Relaxed structures: BaCaAu2Sb2

One point defect at a time was put into BaCaAu2Sb2: Ca vacancy; Ba vacancy; Au vacancy. The perfect cell has 24 atoms. Its lattice was held, and the atoms relaxed.

BaCaAu2Sb2 (P-3m1), relaxed in PBEsol:
{"group": "P-3m1", "cell": {"a": 4.691, "c": 8.497}, "sites": [["Au", "2d", "1/3", "2/3", 0.2946], ["Ba", "1a", 0, 0, 0], ["Ca", "1b", 0, 0, 0.5], ["Sb", "2d", "1/3", "2/3", 0.7354]]}

BaCaAu2Sb2 (P-3m1), relaxed in r2SCAN+D3(BJ):
{"group": "P-3m1", "cell": {"a": 4.703, "c": 8.599}, "sites": [["Au", "2d", "1/3", "2/3", 0.7073], ["Ba", "1a", 0, 0, 0], ["Ca", "1b", 0, 0, 0.5], ["Sb", "2d", "1/3", "2/3", 0.2648]]}

A neutral Ca vacancy in BaCaAu2Sb2 (P-3m1), 24-atom cell, relaxed in r2SCAN:
{"group": "P-3m1", "cell": {"a": 9.448, "c": 8.738}, "sites": [["Au", "2d", "1/3", "2/3", 0.7221], ["Au", "6i", 0.1671, 0.3342, 0.2945], ["Ba", "1a", 0, 0, 0], ["Ba", "3e", 0, 0.5, 0], ["Ca", "3f", 0, 0.5, 0.5], ["Sb", "2d", "1/3", "2/3", 0.2651], ["Sb", "6i", 0.1659, 0.3319, 0.7293]]}

A neutral Ca vacancy in BaCaAu2Sb2 (P-3m1), 24-atom cell, relaxed in PBEsol:
{"group": "P-3m1", "cell": {"a": 9.382, "c": 8.497}, "sites": [["Au", "2d", "1/3", "2/3", 0.7195], ["Au", "6i", 0.1675, 0.3351, 0.3027], ["Ba", "1a", 0, 0, 0], ["Ba", "3e", 0, 0.5, 0], ["Ca", "3f", 0, 0.5, 0.5], ["Sb", "2d", "1/3", "2/3", 0.2614], ["Sb", "6i", 0.1655, 0.331, 0.7259]]}

A neutral Ba vacancy in BaCaAu2Sb2 (P-3m1), 24-atom cell, relaxed in r2SCAN:
{"group": "P-3m1", "cell": {"a": 9.448, "c": 8.738}, "sites": [["Au", "2d", "1/3", "2/3", 0.699], ["Au", "6i", 0.1665, 0.333, 0.2943], ["Ba", "3e", 0, 0.5, 0], ["Ca", "1b", 0, 0, 0.5], ["Ca", "3f", 0, 0.5, 0.5], ["Sb", "2d", "1/3", "2/3", 0.2634], ["Sb", "6i", 0.1654, 0.3309, 0.7407]]}

A neutral Ba vacancy in BaCaAu2Sb2 (P-3m1), 24-atom cell, relaxed in PBEsol:
{"group": "P-3m1", "cell": {"a": 9.382, "c": 8.497}, "sites": [["Au", "2d", "1/3", "2/3", 0.6955], ["Au", "6i", 0.1665, 0.3331, 0.2985], ["Ba", "3e", 0, 0.5, 0], ["Ca", "1b", 0, 0, 0.5], ["Ca", "3f", 0, 0.5, 0.5], ["Sb", "2d", "1/3", "2/3", 0.2638], ["Sb", "6i", 0.1652, 0.3304, 0.7429]]}

A neutral Au vacancy in BaCaAu2Sb2 (P-3m1), 24-atom cell, relaxed in r2SCAN:
{"group": "P3m1", "cell": {"a": 9.448, "c": 8.738}, "sites": [["Au", "1a", 0, 0, 0.2996], ["Au", "3d", 0.1707, 0.3415, 0.7177], ["Au", "3d", 0.5002, 0.0004, 0.3017], ["Ba", "1b", "1/3", "2/3", 0.9927], ["Ba", "3d", 0.3338, 0.1669, 0.9967], ["Ca", "1b", "1/3", "2/3", 0.508], ["Ca", "3d", 0.3356, 0.1678, 0.5011], ["Sb", "1a", 0, 0, 0.7268], ["Sb", "1c", "2/3", "1/3", 0.2589], ["Sb", "3d", 0.1668, 0.3337, 0.2601], ["Sb", "3d", 0.5063, 0.0126, 0.7256]]}

A neutral Au vacancy in BaCaAu2Sb2 (P-3m1), 24-atom cell, relaxed in PBEsol:
{"group": "P3m1", "cell": {"a": 9.382, "c": 8.497}, "sites": [["Au", "1b", "1/3", "2/3", 0.3002], ["Au", "3d", 0.3317, 0.1658, 0.3182], ["Au", "3d", 0.504, 0.008, 0.7206], ["Ba", "1c", "2/3", "1/3", 0.9938], ["Ba", "3d", 0.1656, 0.3312, 0.9975], ["Ca", "1c", "2/3", "1/3", 0.5065], ["Ca", "3d", 0.1688, 0.3377, 0.4978], ["Sb", "1a", 0, 0, 0.2552], ["Sb", "1b", "1/3", "2/3", 0.7263], ["Sb", "3d", 0.3196, 0.1598, 0.7153], ["Sb", "3d", 0.5009, 0.0018, 0.2548]]}

A neutral Au vacancy in BaCaAu2Sb2 (P-3m1), 24-atom cell, relaxed in r2SCAN+D3(BJ):
{"group": "P3m1", "cell": {"a": 9.405, "c": 8.599}, "sites": [["Au", "1b", "1/3", "2/3", 0.3025], ["Au", "3d", 0.3328, 0.1664, 0.3058], ["Au", "3d", 0.504, 0.008, 0.7175], ["Ba", "1c", "2/3", "1/3", 0.9934], ["Ba", "3d", 0.1663, 0.3326, 0.997], ["Ca", "1c", "2/3", "1/3", 0.5072], ["Ca", "3d", 0.1657, 0.3314, 0.5005], ["Sb", "1a", 0, 0, 0.2577], ["Sb", "1b", "1/3", "2/3", 0.7252], ["Sb", "3d", 0.3198, 0.1599, 0.7235], ["Sb", "3d", 0.5002, 0.0005, 0.2587]]}
